Relaxed structures: Cd3ZnSe4

In Cd3ZnSe4, every Se atom was replaced by S or Te. Each began in the structure of Cd3ZnSe4, and the atoms and the lattice relaxed within its symmetry.

Cd3ZnSe4 (P-43m), relaxed in LDA (SIESTA):
{"group": "P-43m", "cell": {"a": 5.93}, "sites": [["Cd", "3c", 0, 0.5, 0.5], ["Se", "4e", 0.2387, 0.2387, 0.2387], ["Zn", "1a", 0, 0, 0]]}

Cd3ZnS4 (P-43m), relaxed in PBEsol+D3(BJ) (VASP):
{"group": "P-43m", "cell": {"a": 5.658}, "sites": [["Cd", "3c", 0, 0.5, 0.5], ["S", "4e", 0.2365, 0.2365, 0.2365], ["Zn", "1a", 0, 0, 0]]}

Cd3ZnS4 (P-43m), relaxed in LDA (SIESTA):
{"group": "P-43m", "cell": {"a": 5.663}, "sites": [["Cd", "3c", 0, 0.5, 0.5], ["S", "4e", 0.2377, 0.2377, 0.2377], ["Zn", "1a", 0, 0, 0]]}

Cd3ZnS4 (P-43m), held on the lattice of Cd3ZnSe4, relaxed in PBEsol (Quantum ESPRESSO):
{"group": "P-43m", "cell": {"a": 5.972}, "sites": [["Cd", "3c", 0, 0.5, 0.5], ["S", "4e", 0.2374, 0.2374, 0.2374], ["Zn", "1a", 0, 0, 0]]}

Cd3ZnS4 (P-43m), held on the lattice of Cd3ZnSe4, relaxed in PBEsol+D3(BJ) (VASP):
{"group": "P-43m", "cell": {"a": 5.913}, "sites": [["Cd", "3c", 0, 0.5, 0.5], ["S", "4e", 0.2372, 0.2372, 0.2372], ["Zn", "1a", 0, 0, 0]]}

Cd3ZnS4 (P-43m), held on the lattice of Cd3ZnSe4, relaxed in r2SCAN (GPAW):
{"group": "P-43m", "cell": {"a": 6.008}, "sites": [["Cd", "3c", 0, 0.5, 0.5], ["S", "4e", 0.2371, 0.2371, 0.2371], ["Zn", "1a", 0, 0, 0]]}

Cd3ZnS4 (P-43m), held on the lattice of Cd3ZnSe4, relaxed in LDA (SIESTA):
{"group": "P-43m", "cell": {"a": 5.93}, "sites": [["Cd", "3c", 0, 0.5, 0.5], ["S", "4e", 0.2385, 0.2385, 0.2385], ["Zn", "1a", 0, 0, 0]]}
